Relaxed structures: Sr2TiBiO6

In Sr2TiBiO6, every Sr atom was replaced by Ca, Sn or Pb. Each began in the structure of Sr2TiBiO6, and the atoms and the lattice relaxed within its symmetry.

Ca2TiBiO6 (Fm-3m), held on the lattice of Sr2TiBiO6, relaxed in PBEsol (GPAW):
{"group": "Fm-3m", "cell": {"a": 8.212}, "sites": [["Bi", "4a", 0, 0, 0], ["Ca", "8c", 0.25, 0.25, 0.25], ["O", "24e", 0, 0, 0.2633], ["Ti", "4b", 0, 0, 0.5]]}
